Relaxed structures: PbTe

In PbTe, one Te atom in 16 was replaced by Sb or Bi. All runs used one cell of 32 atoms, in which the atoms and the lattice relaxed.

Sb substituting for Te in PbTe (Fm-3m), 1 in 16, relaxed in PBEsol:
{"group": "Im-3m", "cell": {"a": 12.85}, "sites": [["Pb", "8c", 0.25, 0.25, 0.25], ["Pb", "12d", 0, 0.25, 0.5], ["Pb", "12e", 0, 0, 0.2446], ["Sb", "2a", 0, 0, 0], ["Te", "6b", 0, 0, 0.5], ["Te", "24h", 0, 0.2502, 0.2502]]}

Bi substituting for Te in PbTe (Fm-3m), 1 in 16, relaxed in PBEsol:
{"group": "Im-3m", "cell": {"a": 12.872}, "sites": [["Bi", "2a", 0, 0, 0], ["Pb", "8c", 0.25, 0.25, 0.25], ["Pb", "12d", 0, 0.25, 0.5], ["Pb", "12e", 0, 0, 0.2484], ["Te", "6b", 0, 0, 0.5], ["Te", "24h", 0, 0.2503, 0.2503]]}
